Relaxed structures: Ni3CdN

Biaxial strain was applied to Ni3CdN in the (001) plane. Positive strain is tensile. The atoms and the rest of the lattice relaxed, so that the only stress is the imposed one.

Ni3CdN (Pm-3m), relaxed in AM05 (VASP):
{"group": "Pm-3m", "cell": {"a": 3.797}, "sites": [["Cd", "1a", 0, 0, 0], ["N", "1b", 0.5, 0.5, 0.5], ["Ni", "3c", 0, 0.5, 0.5]]}

Ni3CdN (Pm-3m), relaxed in PBE (SIESTA):
{"group": "Pm-3m", "cell": {"a": 3.87}, "sites": [["Cd", "1a", 0, 0, 0], ["N", "1b", 0.5, 0.5, 0.5], ["Ni", "3c", 0, 0.5, 0.5]]}

Ni3CdN (Pm-3m), +1% biaxial strain in the (001) plane, relaxed in PBEsol (our DFT code):
{"group": "P4/mmm", "cell": {"a": 3.835, "c": 3.764}, "sites": [["Cd", "1a", 0, 0, 0], ["N", "1d", 0.5, 0.5, 0.5], ["Ni", "1c", 0.5, 0.5, 0], ["Ni", "2e", 0, 0.5, 0.5]]}

Ni3CdN (Pm-3m), +1% biaxial strain in the (001) plane, relaxed in AM05 (VASP):
{"group": "P4/mmm", "cell": {"a": 3.835, "c": 3.765}, "sites": [["Cd", "1a", 0, 0, 0], ["N", "1d", 0.5, 0.5, 0.5], ["Ni", "1c", 0.5, 0.5, 0], ["Ni", "2e", 0, 0.5, 0.5]]}

Ni3CdN (Pm-3m), +1% biaxial strain in the (001) plane, relaxed in PBE (SIESTA):
{"group": "P4/mmm", "cell": {"a": 3.909, "c": 3.835}, "sites": [["Cd", "1a", 0, 0, 0], ["N", "1d", 0.5, 0.5, 0.5], ["Ni", "1c", 0.5, 0.5, 0], ["Ni", "2e", 0, 0.5, 0.5]]}

Ni3CdN (Pm-3m), +2% biaxial strain in the (001) plane, relaxed in PBEsol (our DFT code):
{"group": "P4/mmm", "cell": {"a": 3.873, "c": 3.734}, "sites": [["Cd", "1a", 0, 0, 0], ["N", "1d", 0.5, 0.5, 0.5], ["Ni", "1c", 0.5, 0.5, 0], ["Ni", "2e", 0, 0.5, 0.5]]}

Ni3CdN (Pm-3m), +2% biaxial strain in the (001) plane, relaxed in AM05 (VASP):
{"group": "P4/mmm", "cell": {"a": 3.873, "c": 3.735}, "sites": [["Cd", "1a", 0, 0, 0], ["N", "1d", 0.5, 0.5, 0.5], ["Ni", "1c", 0.5, 0.5, 0], ["Ni", "2e", 0, 0.5, 0.5]]}

Ni3CdN (Pm-3m), +2% biaxial strain in the (001) plane, relaxed in PBE (SIESTA):
{"group": "P4/mmm", "cell": {"a": 3.948, "c": 3.802}, "sites": [["Cd", "1a", 0, 0, 0], ["N", "1d", 0.5, 0.5, 0.5], ["Ni", "1c", 0.5, 0.5, 0], ["Ni", "2e", 0, 0.5, 0.5]]}

Ni3CdN (Pm-3m), +3% biaxial strain in the (001) plane, relaxed in PBEsol (our DFT code):
{"group": "P4/mmm", "cell": {"a": 3.911, "c": 3.704}, "sites": [["Cd", "1a", 0, 0, 0], ["N", "1d", 0.5, 0.5, 0.5], ["Ni", "1c", 0.5, 0.5, 0], ["Ni", "2e", 0, 0.5, 0.5]]}

Ni3CdN (Pm-3m), +3% biaxial strain in the (001) plane, relaxed in AM05 (VASP):
{"group": "P4/mmm", "cell": {"a": 3.911, "c": 3.705}, "sites": [["Cd", "1a", 0, 0, 0], ["N", "1d", 0.5, 0.5, 0.5], ["Ni", "1c", 0.5, 0.5, 0], ["Ni", "2e", 0, 0.5, 0.5]]}

Ni3CdN (Pm-3m), +3% biaxial strain in the (001) plane, relaxed in PBE (SIESTA):
{"group": "P4/mmm", "cell": {"a": 3.986, "c": 3.77}, "sites": [["Cd", "1a", 0, 0, 0], ["N", "1d", 0.5, 0.5, 0.5], ["Ni", "1c", 0.5, 0.5, 0], ["Ni", "2e", 0, 0.5, 0.5]]}

Ni3CdN (Pm-3m), +3% biaxial strain in the (001) plane, other dimensions held, relaxed in PBEsol (our DFT code):
{"group": "P4/mmm", "cell": {"a": 3.911, "c": 3.797}, "sites": [["Cd", "1a", 0, 0, 0], ["N", "1d", 0.5, 0.5, 0.5], ["Ni", "1c", 0.5, 0.5, 0], ["Ni", "2e", 0, 0.5, 0.5]]}

Ni3CdN (Pm-3m), +3% biaxial strain in the (001) plane, other dimensions held, relaxed in AM05 (VASP):
{"group": "P4/mmm", "cell": {"a": 3.911, "c": 3.797}, "sites": [["Cd", "1a", 0, 0, 0], ["N", "1d", 0.5, 0.5, 0.5], ["Ni", "1c", 0.5, 0.5, 0], ["Ni", "2e", 0, 0.5, 0.5]]}

Ni3CdN (Pm-3m), +3% biaxial strain in the (001) plane, other dimensions held, relaxed in PBE (SIESTA):
{"group": "P4/mmm", "cell": {"a": 3.986, "c": 3.87}, "sites": [["Cd", "1a", 0, 0, 0], ["N", "1d", 0.5, 0.5, 0.5], ["Ni", "1c", 0.5, 0.5, 0], ["Ni", "2e", 0, 0.5, 0.5]]}
